Relaxed structures from a DFT study of interstitial N in HfZrO4 (Cmmm)

They can include metastable forms and reference structures, such as a clean host or a free molecule. Learned potentials proposed many of the starting structures, and made any amorphous part.

A periodic cell (Hf12NO48Zr12, charge +3), relaxed in DD-RSH-CAM:
73
Lattice="6.855 -6.8707 0 -6.855 -6.8707 0 0 0 -9.7154" pbc="T T T"
O -1.298 -10.33 -9.688
O 1.368 -10.325 -9.709
O -5.168 -6.739 -9.636
N -5.389 -5.844 -8.817
O 0.271 -12.608 -8.51
Zr 0.013 -10.108 -8.099
O -3.399 -8.907 -8.111
O 3.373 -8.929 -8.079
O -0.013 -8.161 -8.079
Zr 3.324 -6.817 -8.082
O -0.069 -5.568 -8.129
O -3.13 -4.695 -8.138
O 3.415 -4.734 -8.111
Zr 0.04 -3.516 -8.072
Zr -3.171 -6.81 -7.958
O 0.046 -1.38 -8.038
O -1.291 -10.36 -6.527
O 1.352 -10.392 -6.542
Hf -3.404 -10.285 -6.483
O -4.736 -6.847 -6.535
O 4.809 -6.848 -6.545
O 1.344 -3.469 -6.494
Hf -3.385 -3.412 -6.488
O -1.286 -3.408 -6.461
O -2.049 -6.868 -6.393
Hf 0.067 -6.828 -6.431
O 2.11 -6.834 -6.449
Hf 0.006 -0.202 -6.358
O 0.027 -12.474 -4.913
Zr 0.045 -10.366 -4.881
O -3.434 -8.954 -4.867
O 3.456 -8.968 -4.859
O 0.036 -8.251 -4.905
Zr 3.522 -6.85 -4.868
Zr -3.53 -6.842 -4.855
O -3.423 -4.758 -4.879
O 3.479 -4.745 -4.878
O 0.007 -5.587 -4.833
Zr 0.005 -3.513 -4.845
O 0.038 -1.37 -4.822
O -1.292 -10.355 -3.253
Hf -3.389 -10.293 -3.26
Hf 0.036 -7.007 -3.267
O -2.08 -6.891 -3.291
O 2.091 -6.866 -3.304
O 1.367 -3.518 -3.26
Hf 0.007 -13.659 -3.206
O 1.335 -10.414 -3.232
O 4.754 -6.852 -3.223
O -4.732 -6.796 -3.198
O -1.311 -3.51 -3.246
Hf -3.408 -3.428 -3.243
O 0.082 -1.466 -1.86
O 3.405 -8.941 -1.662
Zr -3.252 -6.84 -1.744
Zr 3.308 -6.815 -1.679
Zr 0.079 -3.57 -1.692
Zr 0 -10.462 -1.609
O -3.444 -8.924 -1.616
O -0.01 -8.267 -1.625
O -0.051 -5.621 -1.638
O -3.36 -4.753 -1.554
O 3.429 -4.734 -1.619
O -0.103 -12.563 -1.53
Hf -0.011 -6.917 -0.053
O -1.23 -2.954 -0.054
Hf -0.445 -0.697 -0.144
Hf -3.411 -10.268 -0.004
Hf 3.462 -10.194 -0.008
O -2.147 -6.9 -0.008
O 4.612 -6.914 -0.015
O 2.035 -6.843 -0.011
O 1.34 -3.441 -0.009

A periodic cell (Hf12NO48Zr12, charge +2, net moment 1 μB), relaxed in DD-RSH-CAM:
73
Lattice="6.855 -6.8707 0 -6.855 -6.8707 0 0 0 -9.7154" pbc="T T T"
Hf -3.421 -10.282 -9.714
O -1.305 -10.342 -9.699
Hf 3.471 -10.256 -9.711
O -5.026 -6.83 -9.699
N -5.18 -5.847 -8.793
O 0.397 -12.571 -8.428
Zr 0.029 -10.152 -8.12
O -3.396 -8.928 -8.106
O 3.39 -8.94 -8.089
O -0.011 -8.178 -8.09
Zr 3.329 -6.842 -8.089
O -0.038 -5.571 -8.112
O -3.094 -4.681 -8.074
O 3.41 -4.748 -8.107
Zr -0.004 -3.499 -8.097
O -0.049 -1.368 -8.107
Zr -3.277 -6.806 -7.985
O -1.292 -10.369 -6.535
O 1.357 -10.363 -6.53
Hf -3.414 -10.283 -6.489
O -4.747 -6.912 -6.457
O 2.097 -6.855 -6.456
O 4.791 -6.841 -6.544
Hf -3.375 -3.408 -6.474
O 1.345 -3.447 -6.498
O -2.076 -6.867 -6.424
Hf 0.036 -6.846 -6.445
O -1.282 -3.389 -6.445
Hf 0.013 -0.178 -6.423
O 0.007 -12.463 -4.927
Zr 0.03 -10.357 -4.889
O -3.406 -8.97 -4.858
O 0.006 -8.242 -4.893
Zr 3.502 -6.854 -4.873
O -3.42 -4.763 -4.868
O 3.456 -4.753 -4.876
Zr 0.026 -3.498 -4.853
O 3.459 -8.962 -4.844
Zr -3.486 -6.859 -4.841
O 0.001 -5.581 -4.847
O 0.017 -1.355 -4.848
Hf -0.008 -13.681 -3.258
O -1.299 -10.352 -3.255
Hf -3.396 -10.305 -3.251
Hf 0.015 -6.971 -3.263
O 2.085 -6.877 -3.294
O -1.313 -3.502 -3.252
O 1.363 -3.482 -3.256
O 1.334 -10.38 -3.247
O -2.099 -6.883 -3.238
O -4.759 -6.837 -3.218
O 4.745 -6.845 -3.234
Hf -3.407 -3.433 -3.24
O -0.006 -1.423 -1.784
Zr -3.336 -6.856 -1.695
Zr 3.316 -6.846 -1.67
Zr 0.045 -3.544 -1.664
O -0.075 -12.517 -1.575
Zr 0.012 -10.398 -1.62
O 3.431 -8.96 -1.642
O -3.444 -8.946 -1.613
O -0.018 -8.246 -1.628
O -0.02 -5.608 -1.643
O -3.416 -4.77 -1.58
O 3.422 -4.752 -1.618
Hf -0.314 -0.376 -0.161
O -1.281 -3.282 -0.054
O 1.357 -10.268 -0.011
O -2.148 -6.881 -0.002
Hf -0.025 -6.896 -0.04
O 2.036 -6.861 -0.015
O 4.635 -6.896 -0.014
O 1.336 -3.443 -0.007

A periodic cell (Hf12NO48Zr12, charge +1, net moment 2 μB), relaxed in DD-RSH-CAM:
73
Lattice="6.855 -6.8707 0 -6.855 -6.8707 0 0 0 -9.7154" pbc="T T T"
Hf -3.438 -10.291 -9.696
O -1.328 -10.259 -9.67
Hf 3.411 -10.275 -9.704
O 4.772 -6.896 -9.693
O -2.111 -6.836 -9.693
O 2.083 -6.842 -9.685
O -1.335 -3.391 -9.704
O 1.31 -3.404 -9.706
O 0.435 -12.237 -8.505
Zr 0.003 -9.995 -8.091
O -3.441 -8.962 -8.083
O 3.395 -8.962 -8.077
O -0.014 -8.062 -8.082
Zr -3.461 -6.858 -8.091
Zr 3.42 -6.859 -8.06
O -0.022 -5.487 -8.077
O -3.464 -4.75 -8.091
O 3.422 -4.75 -8.066
Zr -0.013 -3.436 -8.08
O -0.015 -1.291 -8.08
N -0.521 -12.32 -7.727
Hf -3.44 -10.275 -6.456
O 1.298 -10.27 -6.491
Hf 3.411 -10.289 -6.463
O -1.344 -10.16 -6.463
O -4.822 -6.899 -6.465
O -2.128 -6.842 -6.468
O 2.065 -6.835 -6.463
O -1.34 -3.393 -6.452
O 4.719 -7.001 -6.406
Hf -0.032 -6.79 -6.429
O 1.301 -3.382 -6.45
Hf -0.038 -0.258 -6.302
O -0.029 -12.447 -4.884
Zr -0.023 -10.314 -4.863
O -0.005 -8.189 -4.862
O -3.461 -4.758 -4.86
O 3.428 -4.756 -4.86
O -3.461 -8.967 -4.824
O 3.377 -8.985 -4.824
Zr -3.458 -6.863 -4.843
Zr 3.386 -6.873 -4.827
O -0.021 -5.548 -4.815
Zr -0.016 -3.493 -4.814
O -0.029 -1.383 -4.706
Hf -0.023 -13.631 -3.219
O -1.335 -10.317 -3.232
O 1.295 -10.321 -3.221
Hf 3.398 -10.314 -3.222
O -2.115 -6.869 -3.24
Hf -0.024 -6.94 -3.22
O 2.068 -6.872 -3.199
O -4.78 -6.831 -3.221
O 4.735 -6.832 -3.215
O -1.355 -3.482 -3.22
O 1.317 -3.48 -3.218
Hf 3.418 -3.441 -3.222
O -0.015 -1.363 -1.705
O -0.018 -12.433 -1.562
Zr -0.018 -10.301 -1.594
O -3.423 -8.98 -1.614
O 3.433 -8.968 -1.621
O -0.043 -8.182 -1.583
Zr -3.43 -6.871 -1.612
Zr 3.408 -6.862 -1.596
O -0.021 -5.54 -1.63
O -3.467 -4.757 -1.582
O 3.429 -4.757 -1.586
Zr -0.019 -3.48 -1.624
Hf -0.012 -0.221 -0.119
O 1.32 -10.136 -0.008
O -4.772 -6.961 -0.019
Hf -0.014 -6.78 -0.016

A periodic cell (Hf12NO48Zr12, net moment 1 μB), relaxed in DD-RSH-CAM:
73
Lattice="6.855 -6.8707 0 -6.855 -6.8707 0 0 0 -9.7154" pbc="T T T"
O -4.749 -6.933 -9.714
N -3.035 -4.976 -8.606
O 0.036 -12.446 -8.089
Zr 0.036 -10.337 -8.088
O -3.399 -9.056 -8.103
O 3.437 -9.009 -8.098
O 0.02 -8.231 -8.097
Zr -3.426 -6.998 -8.081
Zr 3.436 -6.846 -8.106
O -0.013 -5.573 -8.128
O 3.439 -4.794 -8.111
Zr 0.005 -3.466 -8.128
O 0.008 -1.36 -8.106
O -3.896 -4.994 -7.578
O -1.321 -10.348 -6.493
O -2.086 -6.924 -6.48
Hf 0.004 -6.904 -6.489
O 2.11 -6.896 -6.487
O 4.76 -6.914 -6.489
O -1.348 -3.451 -6.504
O 1.332 -3.46 -6.497
Hf 3.433 -3.46 -6.477
Hf 0.022 -0.055 -6.476
O 1.318 -10.204 -6.435
Hf 3.427 -10.167 -6.394
O -4.773 -7.103 -6.409
O 0.029 -12.433 -4.885
Zr -0.008 -10.32 -4.856
O -3.374 -9.009 -4.859
Zr -3.424 -6.886 -4.859
Zr 3.447 -6.84 -4.861
O 0.004 -5.563 -4.882
O -3.418 -4.765 -4.876
O 3.442 -4.774 -4.869
Zr 0.001 -3.462 -4.876
O 3.435 -8.962 -4.81
O -0.01 -8.207 -4.849
O -0.037 -1.36 -4.84
O 2.11 -6.831 -3.256
O 4.773 -6.826 -3.251
Hf -3.41 -3.513 -3.252
O -1.309 -3.485 -3.252
O 1.347 -3.459 -3.275
O 1.342 -10.354 -3.248
Hf -3.41 -10.294 -3.245
O -1.318 -10.33 -3.221
Hf -6.833 -6.877 -3.247
O -4.74 -6.878 -3.245
O -2.087 -6.876 -3.231
Hf 0.005 -6.876 -3.246
O 3.459 -8.935 -1.75
O 0.064 -8.232 -1.659
O 0.024 -12.435 -1.609
Zr 0.031 -10.332 -1.621
O -3.451 -9.002 -1.641
Zr -3.399 -6.862 -1.598
Zr 3.434 -6.824 -1.644
O 0.002 -5.563 -1.606
O 3.444 -4.767 -1.624
O -3.404 -4.741 -1.617
Zr 0.039 -3.451 -1.642
O 0.03 -1.34 -1.649
Hf 3.464 -10.087 -0.113
O -2.054 -7.116 -0.075
O -1.29 -3.326 -0.058
Hf -3.394 -10.309 -0.023
O -1.296 -10.334 -0.001
O 1.384 -10.296 0
Hf -0.009 -6.933 -0.018
O 2.122 -6.933 -0.015
O 4.766 -6.916 -0.013
O 1.355 -3.468 -0.006
Hf 0.019 -0.039 -0.006

A periodic cell (Hf12NO48Zr12, charge -1), relaxed in DD-RSH-CAM:
73
Lattice="6.855 -6.8707 0 -6.855 -6.8707 0 0 0 -9.7154" pbc="T T T"
O -1.304 -10.323 -9.69
O -2.121 -6.886 -9.702
Hf -0.03 -6.9 -9.714
O 4.742 -6.913 -9.703
O -1.304 -3.485 -9.698
O 0.004 -12.441 -8.097
Zr 0.039 -10.332 -8.097
O -3.423 -8.987 -8.097
O 3.422 -9.016 -8.098
O 0 -8.228 -8.097
Zr -3.473 -6.897 -8.097
Zr 3.422 -6.903 -8.095
O 0.001 -5.569 -8.097
O -3.432 -4.805 -8.098
O 3.423 -4.785 -8.097
Zr 0.036 -3.47 -8.097
O 0.004 -1.359 -8.097
Hf -3.402 -10.321 -6.477
O -1.305 -10.323 -6.504
O 1.348 -10.328 -6.462
O -4.778 -6.901 -6.466
O -2.122 -6.886 -6.491
Hf -0.031 -6.9 -6.48
O 2.071 -6.9 -6.464
O 4.742 -6.913 -6.49
Hf 6.824 -6.899 -6.476
Hf -3.401 -3.479 -6.474
O -1.303 -3.487 -6.497
O 1.348 -3.464 -6.466
O -0.006 -12.439 -4.862
Zr -0.006 -10.321 -4.863
O 3.545 -9.047 -4.91
O -0.097 -8.233 -4.894
Zr -3.428 -6.897 -4.851
O -0.032 -5.573 -4.874
O 3.535 -4.747 -4.913
Zr 0.002 -3.464 -4.861
O -0.012 -1.356 -4.858
O -3.419 -9.001 -4.846
Zr 3.37 -6.896 -4.827
O -3.423 -4.794 -4.843
O -1.315 -10.338 -3.24
O 1.338 -10.308 -3.24
Hf 3.437 -10.282 -3.239
N 2.086 -7.56 -3.238
O -4.766 -6.899 -3.239
O -2.101 -6.908 -3.239
Hf 0.027 -6.898 -3.238
O 4.757 -6.875 -3.239
Hf 6.835 -6.889 -3.24
O 2.123 -6.086 -3.236
O -1.311 -3.472 -3.24
O 1.337 -3.451 -3.239
Hf 3.438 -3.502 -3.239
Zr 3.372 -6.895 -1.651
O -0.007 -12.439 -1.617
Zr -0.005 -10.32 -1.616
O -3.419 -9.001 -1.633
O 3.542 -9.046 -1.569
O -0.096 -8.234 -1.583
Zr -3.427 -6.897 -1.626
O -0.033 -5.572 -1.603
O -3.422 -4.796 -1.636
O 3.538 -4.747 -1.564
Zr 0.001 -3.464 -1.618
O -0.014 -1.355 -1.621
Hf -3.401 -10.32 -0.002
O 1.348 -10.328 -0.015
O -4.778 -6.902 -0.012
O 2.073 -6.9 -0.013
Hf 6.824 -6.899 -0.002
Hf -3.402 -3.479 -0.005
O 1.348 -3.463 -0.013

A periodic cell (Hf12NO48Zr12, charge -2, net moment 1 μB), relaxed in DD-RSH-CAM:
73
Lattice="6.855 -6.8707 0 -6.855 -6.8707 0 0 0 -9.7154" pbc="T T T"
O 1.294 -10.371 -9.679
O -4.758 -6.88 -9.706
O 2.088 -6.902 -9.69
O 1.292 -3.405 -9.67
O -0.03 -12.43 -8.098
Zr -0.069 -10.331 -8.098
O -3.444 -8.96 -8.098
O 3.436 -9.017 -8.098
O -0.029 -8.217 -8.098
Zr -3.376 -6.885 -8.098
Zr 3.403 -6.889 -8.098
O -0.032 -5.554 -8.098
O -3.432 -4.807 -8.098
O 3.439 -4.763 -8.098
Zr -0.076 -3.442 -8.098
O -0.031 -1.34 -8.098
O 1.294 -10.371 -6.517
O -1.349 -10.311 -6.452
O -4.758 -6.879 -6.489
O -2.101 -6.893 -6.459
Hf 0.019 -6.884 -6.472
O 2.089 -6.902 -6.506
O 4.768 -6.898 -6.458
Hf -3.452 -3.494 -6.469
O 1.292 -3.405 -6.526
Hf 3.399 -3.408 -6.473
Hf 0.006 -0.017 -6.475
O -1.35 -3.448 -6.445
O 3.235 -9.028 -4.966
O 3.23 -4.765 -5.001
O -0.023 -12.423 -4.871
Zr 0.043 -10.311 -4.858
O 0.007 -8.209 -4.862
O 0 -5.553 -4.867
Zr 0.059 -3.434 -4.856
O 0.064 -1.341 -4.88
O -3.425 -9.028 -4.817
Zr -3.493 -6.906 -4.818
Zr 3.499 -6.89 -4.791
O -3.43 -4.77 -4.823
O 1.338 -10.306 -3.24
O -1.293 -10.247 -3.24
Hf 3.478 -10.156 -3.24
N 4.697 -7.834 -3.241
O -4.806 -6.883 -3.24
O -2.114 -6.888 -3.24
Hf -0.012 -6.871 -3.24
O 2.056 -6.875 -3.24
Hf 6.591 -6.865 -3.24
O 4.573 -5.801 -3.24
Hf 3.512 -3.703 -3.24
O -1.302 -3.469 -3.24
O 1.348 -3.504 -3.24
O -3.425 -9.028 -1.663
Zr -3.492 -6.906 -1.662
Zr 3.5 -6.89 -1.69
O -3.43 -4.77 -1.658
O -0.024 -12.423 -1.609
Zr 0.043 -10.311 -1.623
O 0.007 -8.209 -1.618
O -0.001 -5.553 -1.613
Zr 0.058 -3.434 -1.624
O 0.062 -1.34 -1.601
O 3.235 -9.028 -1.514
O 3.23 -4.765 -1.479
O -1.349 -10.311 -0.029
O -2.101 -6.893 -0.021
Hf 0.019 -6.884 -0.008
O 4.768 -6.898 -0.023
Hf -3.453 -3.495 -0.011
O -1.35 -3.448 -0.035
Hf 3.399 -3.408 -0.007
Hf 0.007 -0.017 -0.005

A periodic cell (Hf12NO48Zr12, charge -3), relaxed in DD-RSH-CAM:
73
Lattice="6.855 -6.8707 0 -6.855 -6.8707 0 0 0 -9.7154" pbc="T T T"
O 1.298 -10.412 -9.662
O -4.769 -6.876 -9.71
O 2.078 -6.892 -9.665
O 1.304 -3.39 -9.659
O -0.054 -12.446 -8.098
Zr -0.081 -10.348 -8.099
O -3.432 -8.955 -8.098
O 3.462 -9.013 -8.098
O -0.03 -8.236 -8.098
Zr -3.372 -6.885 -8.098
Zr 3.411 -6.889 -8.098
O -0.038 -5.549 -8.098
O -3.421 -4.815 -8.098
O 3.47 -4.759 -8.098
Zr -0.077 -3.435 -8.098
O -0.043 -1.335 -8.098
O 1.297 -10.411 -6.534
Hf -3.439 -10.267 -6.469
O -4.769 -6.876 -6.486
O -2.098 -6.894 -6.474
Hf 0.02 -6.894 -6.481
O 2.078 -6.892 -6.53
Hf -3.444 -3.504 -6.468
O 1.304 -3.39 -6.537
Hf -0.005 -0.019 -6.461
O -1.336 -10.313 -6.444
O 4.765 -6.894 -6.441
O -1.335 -3.446 -6.441
O 3.157 -9.003 -5.035
O 3.206 -4.757 -5.019
O -0.053 -12.438 -4.855
O 0.015 -8.212 -4.87
O 0.013 -5.568 -4.881
Zr 0.094 -3.457 -4.852
O 0.021 -1.352 -4.864
Zr 0.094 -10.328 -4.847
O -3.407 -9.021 -4.828
Zr -3.5 -6.868 -4.812
Zr 3.479 -6.887 -4.765
O -3.393 -4.749 -4.844
O 1.373 -10.273 -3.24
O -1.247 -10.221 -3.24
Hf 3.599 -9.96 -3.24
N 4.556 -7.993 -3.24
O -4.772 -6.879 -3.24
O -2.111 -6.882 -3.24
Hf -0.031 -6.883 -3.24
Hf 6.395 -6.918 -3.24
O 2.02 -6.843 -3.24
O 4.536 -5.71 -3.24
Hf 3.567 -3.729 -3.239
O -1.232 -3.574 -3.24
O 1.381 -3.505 -3.24
O -3.407 -9.02 -1.653
Zr -3.5 -6.868 -1.668
Zr 3.48 -6.887 -1.716
O -0.053 -12.438 -1.626
Zr 0.094 -10.327 -1.633
O 0.016 -8.212 -1.61
O 0.013 -5.568 -1.599
O -3.392 -4.75 -1.637
Zr 0.093 -3.456 -1.628
O 0.02 -1.352 -1.617
O 3.206 -4.758 -1.461
O 3.158 -9.002 -1.444
Hf -3.439 -10.267 -0.013
O -1.337 -10.313 -0.036
O -2.097 -6.894 -0.006
Hf 0.02 -6.894 0
O 4.765 -6.894 -0.04
Hf -3.444 -3.505 -0.012
O -1.335 -3.447 -0.039
Hf -0.005 -0.018 -0.019

A periodic cell (Hf12NO48Zr12, charge -2, net moment 1 μB), relaxed in DD-RSH-CAM:
73
Lattice="6.855 -6.8707 0 -6.855 -6.8707 0 0 0 -9.7154" pbc="T T T"
O 1.294 -10.363 -9.687
O -4.759 -6.885 -9.709
O 2.084 -6.915 -9.69
O 1.287 -3.401 -9.671
O -0.018 -12.432 -8.099
Zr -0.058 -10.336 -8.099
O -3.451 -8.96 -8.099
O 3.434 -9.022 -8.099
O -0.031 -8.222 -8.099
Zr -3.379 -6.88 -8.099
Zr 3.397 -6.891 -8.098
O -0.028 -5.552 -8.099
O -3.439 -4.805 -8.099
O 3.431 -4.767 -8.1
Zr -0.074 -3.44 -8.099
O -0.032 -1.338 -8.099
O 1.294 -10.363 -6.511
O -1.351 -10.311 -6.46
O -4.759 -6.884 -6.49
O -2.101 -6.899 -6.466
Hf 0.018 -6.885 -6.476
O 2.084 -6.915 -6.509
O 4.765 -6.9 -6.464
Hf -3.451 -3.486 -6.469
O 1.288 -3.401 -6.527
Hf 3.392 -3.408 -6.479
Hf 0.002 -0.023 -6.477
O -1.351 -3.455 -6.449
O 3.216 -4.771 -5.021
O -0.034 -12.421 -4.877
Zr 0.027 -10.303 -4.862
O 3.261 -9.037 -4.949
O 0.002 -8.207 -4.865
O -0.005 -5.555 -4.872
Zr 0.054 -3.429 -4.855
O 0.066 -1.341 -4.878
O -3.427 -9.038 -4.819
Zr -3.491 -6.931 -4.821
Zr 3.498 -6.886 -4.79
O -3.439 -4.783 -4.827
O 1.332 -10.321 -3.242
O -1.291 -10.235 -3.241
Hf 3.461 -10.217 -3.241
N 4.712 -7.795 -3.242
O -4.804 -6.889 -3.241
O -2.118 -6.893 -3.242
Hf -0.016 -6.864 -3.242
O 2.052 -6.875 -3.242
Hf 6.61 -6.844 -3.241
O 4.553 -5.757 -3.241
Hf 3.521 -3.742 -3.241
O -1.303 -3.472 -3.241
O 1.354 -3.516 -3.242
O -3.427 -9.038 -1.665
Zr -3.491 -6.931 -1.663
Zr 3.498 -6.886 -1.693
O -3.438 -4.783 -1.656
O -0.033 -12.421 -1.606
Zr 0.028 -10.303 -1.621
O 0.002 -8.207 -1.619
O -0.005 -5.555 -1.612
Zr 0.054 -3.43 -1.629
O 0.065 -1.341 -1.605
O 3.26 -9.036 -1.534
O 3.215 -4.771 -1.461
O -1.351 -10.31 -0.023
O -2.101 -6.899 -0.017
Hf 0.018 -6.886 -0.007
O 4.765 -6.9 -0.02
Hf -3.451 -3.486 -0.014
O -1.351 -3.455 -0.034
Hf 3.392 -3.408 -0.004
Hf 0.002 -0.023 -0.006

A periodic cell (Hf12NO48Zr12, charge +1), relaxed in DD-RSH-CAM:
73
Lattice="6.855 -6.8707 0 -6.855 -6.8707 0 0 0 -9.7154" pbc="T T T"
Hf -3.448 -10.274 -9.702
Hf 3.403 -10.268 -9.705
O -1.359 -10.199 -9.701
O -4.801 -6.916 -9.706
O 4.771 -6.899 -9.695
O -2.118 -6.839 -9.695
O 2.082 -6.84 -9.696
O -1.338 -3.406 -9.706
O 1.298 -3.411 -9.707
O 0.053 -12.197 -8.661
Zr -0.025 -10.059 -8.093
O -3.464 -8.951 -8.085
O 3.418 -8.951 -8.081
O -0.02 -8.094 -8.073
Zr -3.447 -6.856 -8.085
Zr 3.405 -6.854 -8.079
O -0.019 -5.515 -8.074
O -3.49 -4.742 -8.084
O 3.449 -4.74 -8.074
Zr -0.022 -3.476 -8.08
O -0.02 -1.313 -8.093
N -0.06 -12.173 -7.463
Hf -3.448 -10.259 -6.455
Hf 3.405 -10.269 -6.458
O 1.325 -10.19 -6.463
O -4.82 -6.895 -6.473
O 4.771 -6.904 -6.468
O -2.126 -6.841 -6.462
O 2.081 -6.841 -6.46
O -1.337 -3.385 -6.453
O 1.291 -3.378 -6.451
O -1.377 -10.136 -6.446
Hf -0.023 -6.836 -6.425
Hf -0.022 -0.331 -6.313
O -0.023 -12.461 -4.865
Zr -0.028 -10.339 -4.865
O -3.466 -4.747 -4.861
O 3.428 -4.747 -4.861
O -3.479 -8.955 -4.82
O 3.424 -8.958 -4.827
O -0.013 -8.202 -4.849
Zr -3.453 -6.851 -4.835
Zr 3.406 -6.85 -4.833
O -0.021 -5.565 -4.824
Zr -0.021 -3.514 -4.808
O -0.023 -1.409 -4.673
Hf -0.019 -13.635 -3.227
O -1.339 -10.317 -3.227
O 1.294 -10.316 -3.226
Hf 3.398 -10.298 -3.225
O -2.118 -6.865 -3.23
Hf -0.019 -6.948 -3.223
O 2.079 -6.864 -3.222
O -4.775 -6.824 -3.218
O 4.736 -6.824 -3.22
O -1.362 -3.514 -3.22
O 1.317 -3.515 -3.219
Hf 3.411 -3.428 -3.222
O -0.019 -1.405 -1.739
O -0.018 -12.455 -1.562
Zr -0.019 -10.322 -1.596
O -3.459 -8.964 -1.619
O 3.429 -8.961 -1.622
O -0.026 -8.197 -1.592
Zr -3.442 -6.855 -1.611
Zr 3.412 -6.853 -1.608
O -0.02 -5.567 -1.618
O -3.47 -4.748 -1.586
O 3.427 -4.75 -1.586
Zr -0.023 -3.514 -1.632
Hf -0.016 -0.296 -0.144
O 1.323 -10.163 0
Hf -0.018 -6.828 -0.01

A periodic cell (Hf12NO48Zr12, charge -1), relaxed in HSE06:
73
Lattice="6.855 -6.8707 0 -6.855 -6.8707 0 0 0 -9.7154" pbc="T T T"
Hf -3.441 -3.476 -9.714
O 0.016 -12.383 -8.099
Zr 0 -10.276 -8.095
O 3.424 -8.949 -8.119
O 0.039 -8.17 -8.081
Zr -3.367 -6.845 -8.127
Zr 3.429 -6.847 -8.104
O 0.107 -5.506 -8.06
O 3.419 -4.741 -8.112
Zr 0.005 -3.42 -8.093
O 0.011 -1.305 -8.093
O -3.552 -8.987 -8.042
O -3.563 -4.705 -8.038
O -1.358 -10.276 -6.495
Hf 3.395 -10.259 -6.482
O 1.301 -10.249 -6.453
O 2.123 -6.858 -6.46
Hf -6.819 -6.841 -6.48
O -4.74 -6.828 -6.465
O -2.065 -6.841 -6.491
Hf 0.036 -6.843 -6.475
O 4.787 -6.841 -6.494
O -1.358 -3.416 -6.498
Hf 3.395 -3.421 -6.481
O 1.302 -3.42 -6.446
O -0.007 -12.38 -4.858
Zr -0.05 -10.273 -4.857
O -3.419 -8.954 -4.859
O 3.43 -8.934 -4.859
O -0.002 -8.174 -4.858
Zr -3.419 -6.837 -4.856
Zr 3.485 -6.842 -4.859
O 0.001 -5.511 -4.859
O 3.419 -4.755 -4.858
O -3.42 -4.726 -4.859
Zr -0.051 -3.408 -4.857
O -0.006 -1.301 -4.858
O 1.302 -10.25 -3.263
O 2.124 -6.858 -3.256
O -4.743 -6.826 -3.252
O 1.303 -3.421 -3.271
O -1.358 -10.277 -3.221
Hf 3.395 -10.26 -3.235
Hf -6.819 -6.842 -3.236
O -2.062 -6.84 -3.225
Hf 0.037 -6.842 -3.242
O 4.787 -6.841 -3.223
O -1.359 -3.416 -3.218
Hf 3.395 -3.42 -3.237
O -3.552 -8.988 -1.675
O 0.109 -5.506 -1.656
O -3.562 -4.705 -1.676
O 0.015 -12.382 -1.618
Zr -0.001 -10.276 -1.622
O 3.424 -8.951 -1.597
O 0.04 -8.169 -1.635
Zr -3.367 -6.848 -1.594
Zr 3.429 -6.848 -1.612
O 3.419 -4.742 -1.605
Zr 0.006 -3.419 -1.625
O 0.01 -1.305 -1.623
O -1.346 -10.284 -0.001
O 1.314 -10.268 -0.001
Hf -3.445 -10.238 -0.001
O -2.106 -7.655 0
Hf -6.831 -6.853 -0.001
O -4.755 -6.868 -0.002
Hf -0.016 -6.842 -0.001
O 2.099 -6.831 -0.001
O 4.774 -6.845 0
N -2.071 -6.166 -0.003
O -1.345 -3.441 -0.001
O 1.316 -3.408 -0.001

A periodic cell (Hf12NO48Zr12, charge -1), relaxed in DD-RSH-CAM:
73
Lattice="6.855 -6.8707 0 -6.855 -6.8707 0 0 0 -9.7154" pbc="T T T"
Hf -0.019 -6.843 -9.714
O 2.098 -6.834 -9.714
O 4.77 -6.846 -9.714
Hf -3.438 -3.466 -9.714
O 0.012 -12.384 -8.099
Zr -0.001 -10.276 -8.097
O 3.425 -8.948 -8.114
O 0.032 -8.168 -8.079
Zr -3.366 -6.846 -8.13
Zr 3.426 -6.844 -8.108
O 0.099 -5.509 -8.06
O 3.421 -4.74 -8.109
Zr 0.004 -3.424 -8.094
O 0.008 -1.304 -8.093
O -3.541 -8.993 -8.039
O -3.547 -4.698 -8.042
O -1.349 -10.279 -6.49
O 1.299 -10.255 -6.457
Hf 3.399 -10.263 -6.482
O 2.125 -6.855 -6.464
Hf -6.821 -6.84 -6.483
O -4.738 -6.827 -6.465
O -2.073 -6.843 -6.488
Hf 0.032 -6.84 -6.474
O 4.778 -6.841 -6.49
O -1.349 -3.411 -6.492
Hf 3.398 -3.423 -6.478
O 1.3 -3.417 -6.45
O -0.007 -12.384 -4.857
Zr -0.039 -10.271 -4.856
O -3.423 -8.957 -4.858
O 3.429 -8.936 -4.858
O 0 -8.171 -4.857
Zr -3.422 -6.837 -4.855
Zr 3.472 -6.844 -4.858
O 0 -5.514 -4.858
O 3.421 -4.754 -4.857
O -3.423 -4.724 -4.858
Zr -0.041 -3.41 -4.856
O -0.005 -1.296 -4.857
O 1.299 -10.255 -3.257
O 2.125 -6.855 -3.25
O 1.301 -3.418 -3.265
O -1.349 -10.279 -3.224
Hf 3.399 -10.264 -3.234
Hf -6.822 -6.84 -3.23
O -4.741 -6.825 -3.248
O -2.071 -6.842 -3.226
Hf 0.032 -6.84 -3.24
O 4.777 -6.841 -3.224
O -1.35 -3.411 -3.221
Hf 3.398 -3.422 -3.236
O -3.541 -8.993 -1.674
O 0.101 -5.51 -1.653
O -3.547 -4.696 -1.671
O 0.012 -12.383 -1.615
Zr -0.001 -10.275 -1.618
O 3.424 -8.949 -1.6
O 0.035 -8.166 -1.635
Zr -3.367 -6.845 -1.587
Zr 3.426 -6.844 -1.605
O 3.421 -4.74 -1.605
Zr 0.005 -3.424 -1.621
O 0.007 -1.305 -1.622
O -1.34 -10.288 0
O 1.312 -10.268 0
Hf -3.441 -10.238 0.001
O -2.115 -7.655 -0.001
Hf -6.834 -6.853 0
O -4.755 -6.872 0
N -2.076 -6.184 0.001
O -1.339 -3.433 0
O 1.315 -3.405 0.001
